Relaxed structures: PtO2

In PtO2, one Pt atom in 8 was replaced by Al, Ga or Ge. All runs used one cell of 24 atoms, in which the atoms and the lattice relaxed.

PtO2 (Pnnm), relaxed in r2SCAN (our DFT code):
{"group": "Pnnm", "cell": {"a": 4.511, "b": 4.53, "c": 3.147}, "sites": [["O", "4g", 0.1422, 0.2378, 0.5], ["Pt", "2a", 0, 0, 0]]}

PtO2 (Pnnm), relaxed in vdW-DF3-opt2 (Quantum ESPRESSO):
{"group": "Pnnm", "cell": {"a": 4.502, "b": 4.557, "c": 3.168}, "sites": [["O", "4g", 0.136, 0.2423, 0.5], ["Pt", "2a", 0, 0, 0]]}

PtO2 (Pnnm), relaxed in r2SCAN+rVV10 (our DFT code):
{"group": "Pnnm", "cell": {"a": 4.488, "b": 4.516, "c": 3.141}, "sites": [["O", "4g", 0.1404, 0.2393, 0.5], ["Pt", "2a", 0, 0, 0]]}

PtO2 (Pnnm), relaxed in HSE06 (our DFT code):
{"group": "Pnnm", "cell": {"a": 4.481, "b": 4.526, "c": 3.119}, "sites": [["O", "4g", 0.2301, 0.1521, 0.5], ["Pt", "2a", 0, 0, 0]]}

Al substituting for Pt in PtO2 (Pnnm), 1 in 8, spin-polarized, relaxed in r2SCAN (our DFT code):
{"group": "C2/m", "cell": {"a": 8.886, "b": 12.456, "c": 6.354, "beta": 134.13}, "sites": [["Al", "2a", 0, 0, 0], ["O", "4i", 0.1923, 0, 0.6495], ["O", "4i", 0.1984, 0.5, 0.6787], ["O", "8j", 0.0213, 0.1181, 0.8328], ["O", "8j", 0.0434, 0.3743, 0.8517], ["O", "8j", 0.1923, 0.2515, 0.6575], ["Pt", "2b", 0, 0.5, 0], ["Pt", "4g", 0, 0.246, 0], ["Pt", "4h", 0, 0.1252, 0.5], ["Pt", "4h", 0, 0.3771, 0.5]]}

Al substituting for Pt in PtO2 (Pnnm), 1 in 8, spin-polarized, relaxed in PBEsol (our DFT code):
{"group": "C2/m", "cell": {"a": 8.872, "b": 12.448, "c": 6.332, "beta": 134.24}, "sites": [["Al", "2a", 0, 0, 0], ["O", "4i", 0.192, 0, 0.6439], ["O", "4i", 0.198, 0.5, 0.6765], ["O", "8j", 0.0237, 0.1186, 0.835], ["O", "8j", 0.0487, 0.3743, 0.8572], ["O", "8j", 0.192, 0.2514, 0.6519], ["Pt", "2b", 0, 0.5, 0], ["Pt", "4g", 0, 0.2464, 0], ["Pt", "4h", 0, 0.1252, 0.5], ["Pt", "4h", 0, 0.3769, 0.5]]}

Al substituting for Pt in PtO2 (Pnnm), 1 in 8, spin-polarized, relaxed in r2SCAN+rVV10 (our DFT code):
{"group": "C2/m", "cell": {"a": 8.838, "b": 12.435, "c": 6.332, "beta": 134.05}, "sites": [["Al", "2a", 0, 0, 0], ["O", "4i", 0.1924, 0, 0.6473], ["O", "4i", 0.1988, 0.5, 0.6775], ["O", "8j", 0.023, 0.1181, 0.8344], ["O", "8j", 0.0458, 0.3742, 0.8539], ["O", "8j", 0.1924, 0.2515, 0.6554], ["Pt", "2b", 0, 0.5, 0], ["Pt", "4g", 0, 0.246, 0], ["Pt", "4h", 0, 0.1251, 0.5], ["Pt", "4h", 0, 0.3771, 0.5]]}

Ga substituting for Pt in PtO2 (Pnnm), 1 in 8, spin-polarized, relaxed in r2SCAN (our DFT code):
{"group": "C2/m", "cell": {"a": 8.936, "b": 12.529, "c": 6.376, "beta": 134.29}, "sites": [["Ga", "2a", 0, 0, 0], ["O", "4i", 0.1915, 0, 0.6494], ["O", "4i", 0.193, 0.5, 0.6684], ["O", "8j", 0.0248, 0.1222, 0.8345], ["O", "8j", 0.0424, 0.3749, 0.8506], ["O", "8j", 0.1921, 0.251, 0.6567], ["Pt", "2b", 0, 0.5, 0], ["Pt", "4g", 0, 0.2479, 0], ["Pt", "4h", 0, 0.1259, 0.5], ["Pt", "4h", 0, 0.3768, 0.5]]}

Ga substituting for Pt in PtO2 (Pnnm), 1 in 8, spin-polarized, relaxed in PBEsol (our DFT code):
{"group": "C2/m", "cell": {"a": 8.93, "b": 12.522, "c": 6.351, "beta": 134.44}, "sites": [["Ga", "2a", 0, 0, 0], ["O", "4i", 0.1909, 0, 0.6439], ["O", "4i", 0.192, 0.5, 0.6635], ["O", "8j", 0.0295, 0.1228, 0.8392], ["O", "8j", 0.0478, 0.3749, 0.8563], ["O", "8j", 0.1915, 0.2509, 0.6503], ["Pt", "2b", 0, 0.5, 0], ["Pt", "4g", 0, 0.2482, 0], ["Pt", "4h", 0, 0.1259, 0.5], ["Pt", "4h", 0, 0.3764, 0.5]]}

Ga substituting for Pt in PtO2 (Pnnm), 1 in 8, spin-polarized, relaxed in r2SCAN+rVV10 (our DFT code):
{"group": "C2/m", "cell": {"a": 8.891, "b": 12.508, "c": 6.352, "beta": 134.24}, "sites": [["Ga", "2a", 0, 0, 0], ["O", "4i", 0.1915, 0, 0.6472], ["O", "4i", 0.1933, 0.5, 0.6668], ["O", "8j", 0.0268, 0.1222, 0.8365], ["O", "8j", 0.0448, 0.3749, 0.8529], ["O", "8j", 0.1921, 0.251, 0.6544], ["Pt", "2b", 0, 0.5, 0], ["Pt", "4g", 0, 0.2479, 0], ["Pt", "4h", 0, 0.1258, 0.5], ["Pt", "4h", 0, 0.3767, 0.5]]}

Ge substituting for Pt in PtO2 (Pnnm), 1 in 8, relaxed in r2SCAN (our DFT code):
{"group": "C2/m", "cell": {"a": 8.95, "b": 12.47, "c": 6.375, "beta": 134.56}, "sites": [["Ge", "2a", 0, 0, 0], ["O", "4i", 0.1921, 0, 0.645], ["O", "4i", 0.2, 0.5, 0.6688], ["O", "8j", 0.03, 0.1187, 0.8425], ["O", "8j", 0.0485, 0.3741, 0.8576], ["O", "8j", 0.1915, 0.2506, 0.6461], ["Pt", "2b", 0, 0.5, 0], ["Pt", "4g", 0, 0.2473, 0], ["Pt", "4h", 0, 0.1244, 0.5], ["Pt", "4h", 0, 0.3754, 0.5]]}

Ge substituting for Pt in PtO2 (Pnnm), 1 in 8, relaxed in PBEsol (our DFT code):
{"group": "C2/m", "cell": {"a": 8.968, "b": 12.47, "c": 6.354, "beta": 134.86}, "sites": [["Ge", "2a", 0, 0, 0], ["O", "4i", 0.1911, 0, 0.6399], ["O", "4i", 0.1978, 0.5, 0.6613], ["O", "8j", 0.0349, 0.1198, 0.8473], ["O", "8j", 0.0525, 0.3743, 0.8623], ["O", "8j", 0.1907, 0.2506, 0.641], ["Pt", "2b", 0, 0.5, 0], ["Pt", "4g", 0, 0.2477, 0], ["Pt", "4h", 0, 0.1245, 0.5], ["Pt", "4h", 0, 0.3753, 0.5]]}

Ge substituting for Pt in PtO2 (Pnnm), 1 in 8, relaxed in vdW-DF3-opt2 (Quantum ESPRESSO):
{"group": "C2/m", "cell": {"a": 8.997, "b": 12.556, "c": 6.395, "beta": 134.71}, "sites": [["Ge", "2a", 0, 0, 0], ["O", "4i", 0.1915, 0, 0.6385], ["O", "4i", 0.1984, 0.5, 0.6598], ["O", "8j", 0.037, 0.1196, 0.8493], ["O", "8j", 0.0543, 0.3742, 0.8638], ["O", "8j", 0.191, 0.2506, 0.6395], ["Pt", "2b", 0, 0.5, 0], ["Pt", "4g", 0, 0.2476, 0], ["Pt", "4h", 0, 0.1245, 0.5], ["Pt", "4h", 0, 0.3753, 0.5]]}

Ge substituting for Pt in PtO2 (Pnnm), 1 in 8, relaxed in r2SCAN+rVV10 (our DFT code):
{"group": "C2/m", "cell": {"a": 8.915, "b": 12.449, "c": 6.352, "beta": 134.56}, "sites": [["Ge", "2a", 0, 0, 0], ["O", "4i", 0.1921, 0, 0.6432], ["O", "4i", 0.2001, 0.5, 0.6672], ["O", "8j", 0.0316, 0.1187, 0.8441], ["O", "8j", 0.0502, 0.3741, 0.8593], ["O", "8j", 0.1915, 0.2506, 0.6444], ["Pt", "2b", 0, 0.5, 0], ["Pt", "4g", 0, 0.2473, 0], ["Pt", "4h", 0, 0.1244, 0.5], ["Pt", "4h", 0, 0.3754, 0.5]]}

Ge substituting for Pt in PtO2 (Pnnm), 1 in 8, relaxed in HSE06 (our DFT code):
{"group": "C2/m", "cell": {"a": 8.9, "b": 12.386, "c": 6.35, "beta": 134.37}, "sites": [["Ge", "2a", 0, 0, 0], ["O", "4i", 0.1923, 0, 0.6571], ["O", "4i", 0.1992, 0.5, 0.6766], ["O", "8j", 0.0218, 0.1191, 0.8338], ["O", "8j", 0.0364, 0.3742, 0.8454], ["O", "8j", 0.1919, 0.2506, 0.6586], ["Pt", "2b", 0, 0.5, 0], ["Pt", "4g", 0, 0.2474, 0], ["Pt", "4h", 0, 0.1244, 0.5], ["Pt", "4h", 0, 0.3757, 0.5]]}
